Relaxed structures: InSn2

In InSn2, every Sn atom was replaced by Al, Ga, Ge or Pb. Each began in the structure of InSn2, and the atoms and the lattice relaxed within its symmetry.

InSn2 (I4/mmm), relaxed in PBEsol (our DFT code):
{"group": "I4/mmm", "cell": {"a": 3.241, "c": 15.008}, "sites": [["In", "2a", 0, 0, 0], ["Sn", "4e", 0, 0, 0.3338]]}

InSn2 (I4/mmm), relaxed in LDA (VASP):
{"group": "I4/mmm", "cell": {"a": 3.191, "c": 15.066}, "sites": [["In", "2a", 0, 0, 0], ["Sn", "4e", 0, 0, 0.3344]]}

InSn2 (I4/mmm), relaxed in vdW-DF3-opt1 (Quantum ESPRESSO):
{"group": "I4/mmm", "cell": {"a": 3.252, "c": 15.358}, "sites": [["In", "2a", 0, 0, 0], ["Sn", "4e", 0, 0, 0.3334]]}

InSn2 (I4/mmm), relaxed in r2SCAN (our DFT code):
{"group": "I4/mmm", "cell": {"a": 3.236, "c": 15.533}, "sites": [["In", "2a", 0, 0, 0], ["Sn", "4e", 0, 0, 0.3345]]}

InSn2 (I4/mmm), relaxed in HSE06 (our DFT code) (doubtful: it relaxed to a cell whose proportions differ from the given one's by over 8%):
{"group": "I4/mmm", "cell": {"a": 3.419, "c": 13.928}, "sites": [["In", "2a", 0, 0, 0], ["Sn", "4e", 0, 0, 0.3314]]}

InAl2 (I4/mmm), relaxed in PBEsol (our DFT code):
{"group": "I4/mmm", "cell": {"a": 2.992, "c": 13.017}, "sites": [["Al", "4e", 0, 0, 0.322], ["In", "2a", 0, 0, 0]]}

InAl2 (I4/mmm), relaxed in LDA (VASP):
{"group": "I4/mmm", "cell": {"a": 2.921, "c": 13.38}, "sites": [["Al", "4e", 0, 0, 0.3216], ["In", "2a", 0, 0, 0]]}

InAl2 (I4/mmm), relaxed in vdW-DF3-opt1 (Quantum ESPRESSO):
{"group": "I4/mmm", "cell": {"a": 3.028, "c": 13.153}, "sites": [["Al", "4e", 0, 0, 0.3216], ["In", "2a", 0, 0, 0]]}

InAl2 (I4/mmm), relaxed in r2SCAN (our DFT code):
{"group": "I4/mmm", "cell": {"a": 2.946, "c": 13.444}, "sites": [["Al", "4e", 0, 0, 0.3207], ["In", "2a", 0, 0, 0]]}

InAl2 (I4/mmm), relaxed in HSE06 (our DFT code) (doubtful: it relaxed to a cell whose proportions differ from the given one's by over 8%):
{"group": "I4/mmm", "cell": {"a": 3.152, "c": 11.954}, "sites": [["Al", "4e", 0, 0, 0.3197], ["In", "2a", 0, 0, 0]]}

InGa2 (I4/mmm), unstable to distortion according to a learned potential, relaxed in PBEsol (our DFT code):
{"group": "I4/mmm", "cell": {"a": 3.108, "c": 12.669}, "sites": [["Ga", "4e", 0, 0, 0.3234], ["In", "2a", 0, 0, 0]]}

InGa2 (I4/mmm), unstable to distortion according to a learned potential, relaxed in LDA (VASP):
{"group": "I4/mmm", "cell": {"a": 3.073, "c": 12.517}, "sites": [["Ga", "4e", 0, 0, 0.3232], ["In", "2a", 0, 0, 0]]}

InGa2 (I4/mmm), unstable to distortion according to a learned potential, relaxed in vdW-DF3-opt1 (Quantum ESPRESSO):
{"group": "I4/mmm", "cell": {"a": 3.14, "c": 12.767}, "sites": [["Ga", "4e", 0, 0, 0.3233], ["In", "2a", 0, 0, 0]]}

InGa2 (I4/mmm), unstable to distortion according to a learned potential, relaxed in r2SCAN (our DFT code):
{"group": "I4/mmm", "cell": {"a": 3.11, "c": 12.871}, "sites": [["Ga", "4e", 0, 0, 0.3218], ["In", "2a", 0, 0, 0]]}

InGe2 (I4/mmm), relaxed in LDA (VASP):
{"group": "I4/mmm", "cell": {"a": 3.125, "c": 12.552}, "sites": [["Ge", "4e", 0, 0, 0.3195], ["In", "2a", 0, 0, 0]]}

InGe2 (I4/mmm), relaxed in vdW-DF3-opt1 (Quantum ESPRESSO):
{"group": "I4/mmm", "cell": {"a": 3.192, "c": 12.704}, "sites": [["Ge", "4e", 0, 0, 0.3176], ["In", "2a", 0, 0, 0]]}

InGe2 (I4/mmm), relaxed in HSE06 (our DFT code) (doubtful: it relaxed to a cell whose proportions differ from the given one's by over 8%):
{"group": "I4/mmm", "cell": {"a": 3.367, "c": 11.294}, "sites": [["Ge", "4e", 0, 0, 0.3134], ["In", "2a", 0, 0, 0]]}

InPb2 (I4/mmm), relaxed in PBEsol (our DFT code) (doubtful):
{"group": "I4/mmm", "cell": {"a": 3.392, "c": 14.982}, "sites": [["In", "2a", 0, 0, 0], ["Pb", "4e", 0, 0, 0.336]]}

InPb2 (I4/mmm), relaxed in LDA (VASP):
{"group": "I4/mmm", "cell": {"a": 3.349, "c": 14.873}, "sites": [["In", "2a", 0, 0, 0], ["Pb", "4e", 0, 0, 0.3363]]}

InPb2 (I4/mmm), relaxed in vdW-DF3-opt1 (Quantum ESPRESSO):
{"group": "I4/mmm", "cell": {"a": 3.417, "c": 15.085}, "sites": [["In", "2a", 0, 0, 0], ["Pb", "4e", 0, 0, 0.3354]]}

InPb2 (I4/mmm), relaxed in r2SCAN (our DFT code):
{"group": "I4/mmm", "cell": {"a": 3.42, "c": 15.263}, "sites": [["In", "2a", 0, 0, 0], ["Pb", "4e", 0, 0, 0.3364]]}

InPb2 (I4/mmm), relaxed in HSE06 (our DFT code):
{"group": "I4/mmm", "cell": {"a": 3.512, "c": 14.411}, "sites": [["In", "2a", 0, 0, 0], ["Pb", "4e", 0, 0, 0.3347]]}

InGa2 (I4/mmm), held on the lattice of InSn2, relaxed in PBEsol (our DFT code):
{"group": "I4/mmm", "cell": {"a": 3.241, "c": 15.009}, "sites": [["Ga", "4e", 0, 0, 0.3158], ["In", "2a", 0, 0, 0]]}

InGa2 (I4/mmm), held on the lattice of InSn2, relaxed in LDA (VASP):
{"group": "I4/mmm", "cell": {"a": 3.191, "c": 15.06}, "sites": [["Ga", "4e", 0, 0, 0.3163], ["In", "2a", 0, 0, 0]]}

InGa2 (I4/mmm), held on the lattice of InSn2, relaxed in vdW-DF3-opt1 (Quantum ESPRESSO):
{"group": "I4/mmm", "cell": {"a": 3.252, "c": 15.357}, "sites": [["Ga", "4e", 0, 0, 0.3171], ["In", "2a", 0, 0, 0]]}

InGa2 (I4/mmm), held on the lattice of InSn2, relaxed in r2SCAN (our DFT code):
{"group": "I4/mmm", "cell": {"a": 3.236, "c": 15.535}, "sites": [["Ga", "4e", 0, 0, 0.3087], ["In", "2a", 0, 0, 0]]}

InGa2 (I4/mmm), held on the lattice of InSn2, relaxed in HSE06 (our DFT code) (doubtful: it relaxed to a cell whose proportions differ from the given one's by over 8%):
{"group": "I4/mmm", "cell": {"a": 3.419, "c": 13.921}, "sites": [["Ga", "4e", 0, 0, 0.3146], ["In", "2a", 0, 0, 0]]}
